Relaxed structures: Sr2CoAuN

In Sr2CoAuN, every N atom was replaced by C, O or P. Each began in the structure of Sr2CoAuN, and the atoms and the lattice relaxed within its symmetry.

Sr2CoAuN (P4/mmm), relaxed in LDA (VASP):
{"group": "P4/mmm", "cell": {"a": 5.27, "c": 3.481}, "sites": [["Au", "1c", 0.5, 0.5, 0], ["Co", "1a", 0, 0, 0], ["N", "1b", 0, 0, 0.5], ["Sr", "2e", 0, 0.5, 0.5]]}

Sr2CoAuN (P4/mmm), relaxed in r2SCAN-L (VASP):
{"group": "P4/mmm", "cell": {"a": 5.405, "c": 3.553}, "sites": [["Au", "1c", 0.5, 0.5, 0], ["Co", "1a", 0, 0, 0], ["N", "1b", 0, 0, 0.5], ["Sr", "2e", 0, 0.5, 0.5]]}

Sr2CoAuN (P4/mmm), relaxed in HSE06 (our DFT code):
{"group": "P4/mmm", "cell": {"a": 5.419, "c": 3.507}, "sites": [["Au", "1c", 0.5, 0.5, 0], ["Co", "1a", 0, 0, 0], ["N", "1b", 0, 0, 0.5], ["Sr", "2e", 0, 0.5, 0.5]]}

Sr2CoAuC (P4/mmm), relaxed in PBEsol (our DFT code):
{"group": "P4/mmm", "cell": {"a": 5.395, "c": 3.597}, "sites": [["Au", "1c", 0.5, 0.5, 0], ["C", "1b", 0, 0, 0.5], ["Co", "1a", 0, 0, 0], ["Sr", "2e", 0, 0.5, 0.5]]}

Sr2CoAuC (P4/mmm), relaxed in LDA (VASP):
{"group": "P4/mmm", "cell": {"a": 5.333, "c": 3.567}, "sites": [["Au", "1c", 0.5, 0.5, 0], ["C", "1b", 0, 0, 0.5], ["Co", "1a", 0, 0, 0], ["Sr", "2e", 0, 0.5, 0.5]]}

Sr2CoAuC (P4/mmm), relaxed in r2SCAN-L (VASP):
{"group": "P4/mmm", "cell": {"a": 5.475, "c": 3.635}, "sites": [["Au", "1c", 0.5, 0.5, 0], ["C", "1b", 0, 0, 0.5], ["Co", "1a", 0, 0, 0], ["Sr", "2e", 0, 0.5, 0.5]]}

Sr2CoAuC (P4/mmm), relaxed in HSE06 (our DFT code):
{"group": "P4/mmm", "cell": {"a": 5.484, "c": 3.606}, "sites": [["Au", "1c", 0.5, 0.5, 0], ["C", "1b", 0, 0, 0.5], ["Co", "1a", 0, 0, 0], ["Sr", "2e", 0, 0.5, 0.5]]}

Sr2CoAuO (P4/mmm), spin-polarized, relaxed in PBEsol (our DFT code):
{"group": "P4/mmm", "cell": {"a": 5.223, "c": 3.626}, "sites": [["Au", "1c", 0.5, 0.5, 0], ["Co", "1a", 0, 0, 0], ["O", "1b", 0, 0, 0.5], ["Sr", "2e", 0, 0.5, 0.5]]}

Sr2CoAuO (P4/mmm), spin-polarized, relaxed in LDA (VASP):
{"group": "P4/mmm", "cell": {"a": 5.156, "c": 3.59}, "sites": [["Au", "1c", 0.5, 0.5, 0], ["Co", "1a", 0, 0, 0], ["O", "1b", 0, 0, 0.5], ["Sr", "2e", 0, 0.5, 0.5]]}

Sr2CoAuP (P4/mmm), unstable to distortion according to a learned potential, relaxed in PBEsol (our DFT code):
{"group": "P4/mmm", "cell": {"a": 5.723, "c": 4.035}, "sites": [["Au", "1c", 0.5, 0.5, 0], ["Co", "1a", 0, 0, 0], ["P", "1b", 0, 0, 0.5], ["Sr", "2e", 0, 0.5, 0.5]]}

Sr2CoAuP (P4/mmm), unstable to distortion according to a learned potential, relaxed in LDA (VASP):
{"group": "P4/mmm", "cell": {"a": 5.657, "c": 4.0}, "sites": [["Au", "1c", 0.5, 0.5, 0], ["Co", "1a", 0, 0, 0], ["P", "1b", 0, 0, 0.5], ["Sr", "2e", 0, 0.5, 0.5]]}

Sr2CoAuP (P4/mmm), unstable to distortion according to a learned potential, relaxed in r2SCAN-L (VASP):
{"group": "P4/mmm", "cell": {"a": 5.795, "c": 4.079}, "sites": [["Au", "1c", 0.5, 0.5, 0], ["Co", "1a", 0, 0, 0], ["P", "1b", 0, 0, 0.5], ["Sr", "2e", 0, 0.5, 0.5]]}

Sr2CoAuP (P4/mmm), unstable to distortion according to a learned potential, relaxed in HSE06 (our DFT code):
{"group": "P4/mmm", "cell": {"a": 5.806, "c": 4.046}, "sites": [["Au", "1c", 0.5, 0.5, 0], ["Co", "1a", 0, 0, 0], ["P", "1b", 0, 0, 0.5], ["Sr", "2e", 0, 0.5, 0.5]]}
